Relaxed structures: SrCa2F6

In SrCa2F6, every Sr atom was replaced by Ba or Pb. Each began in the structure of SrCa2F6, and the atoms and the lattice relaxed within its symmetry.

PbCa2F6 (P-3m1), relaxed in PBEsol:
{"group": "P-3m1", "cell": {"a": 3.951, "c": 9.695}, "sites": [["Ca", "2d", "1/3", "2/3", 0.6566], ["F", "2c", 0, 0, 0.2674], ["F", "2d", "1/3", "2/3", 0.4195], ["F", "2d", "1/3", "2/3", 0.8983], ["Pb", "1a", 0, 0, 0]]}

BaCa2F6 (P-3m1), held on the lattice of SrCa2F6, relaxed in PBEsol:
{"group": "P-3m1", "cell": {"a": 3.921, "c": 9.566}, "sites": [["Ba", "1a", 0, 0, 0], ["Ca", "2d", "1/3", "2/3", 0.6523], ["F", "2c", 0, 0, 0.2748], ["F", "2d", "1/3", "2/3", 0.4181], ["F", "2d", "1/3", "2/3", 0.889]]}
